Tetragonal Sr2Ag2SiGe from first principles

Sr2Ag2SiGe was derived from Sr2Mg2SiGe (P4mm) by replacing Mg by Ag.

We optimised the atoms and lattice with plane-wave r2SCAN in our DFT code, keeping the symmetry. For comparison we relaxed it with PBEsol (our DFT code).

Computing times, on virtual CPUs of a shared AMD EPYC server
Method | k-points | One run
r2SCAN (our DFT code) | 9×9×6 | 82 s on 1 CPU
PBEsol (our DFT code) | 9×9×6 | 50 s on 1 CPU
rSCAN (GPAW) | 9×9×6 | not given
mBEEF (VASP) | 9×9×6 | not given
HSE06 (our DFT code) | 7×7×5 | 70 s on 4 CPUs
HISS (our DFT code) | 7×7×5 | 79 s on 4 CPUs
One run is the wall time to compute the 6-atom cell from scratch, at fixed geometry with those k-points, plus any analysis of its bands, orbitals and charges, which differs between methods.

In a related crystal, the Drude plasma energy (mean over directions) still moved with a finer grid through the Fermi surface. The plasma energy is the unscreened one, from the bands' slopes on the Fermi surface, which was sampled on a fine grid of its own, and not on the k-mesh. It is not the plasmon's energy, which is shifted by transitions between bands. Among metals that have been measured, Drude fits to optical data mostly come within 10% of such values for simple and noble metals. They are up to about 40% lower for transition metals and their compounds, and lower still for strongly correlated ones. The mean over directions is a root mean square, and can be far from the value in any one direction: here the values in the basal plane and along c differ by a factor of up to 2.6. The resistivity is only the part that phonons cause in a perfect, ordered crystal, by the Boltzmann equation with harmonic phonons and no thermal expansion. In tests, half of 74 compounds measured 1.1 to 2 times r2SCAN's value, or 1.2 to 2.1 times PBEsol's, in part from their defects. A quarter measured more, carbides often several times as much, and a few about a third less than was computed. The mean over directions is the inverse of the mean conductivity, and is near a polycrystal's value.

data_Sr2Ag2SiGe
_symmetry_space_group_name_H-M 'P4mm'
_symmetry_Int_Tables_number 99
_cell_length_a 4.537
_cell_length_b 4.537
_cell_length_c 7.215
_cell_angle_alpha 90
_cell_angle_beta 90
_cell_angle_gamma 90
loop_
_atom_site_label
_atom_site_fract_x
_atom_site_fract_y
_atom_site_fract_z
Ag1 0 0.5 0.6661
Si1 0.5 0.5 0.8571
Ge1 0 0 0.4498
Sr1 0 0 0.9849
Sr2 0.5 0.5 0.3368

Method | Formation energy (eV/atom) | Volume per atom (Å³) | Resistivity from phonons at 300 K (mean over directions), in μΩ cm | Drude plasma energy (mean over directions), in eV
r2SCAN | −0.351 | 24.75 | 38.2 | 3.66
PBEsol | −0.366 | 23.91 | 37.4 | 3.61

It has no band gap in r2SCAN. It has none in HSE06 or HISS either.

At 0 K, r2SCAN finds no imaginary vibration in a supercell of 108 atoms.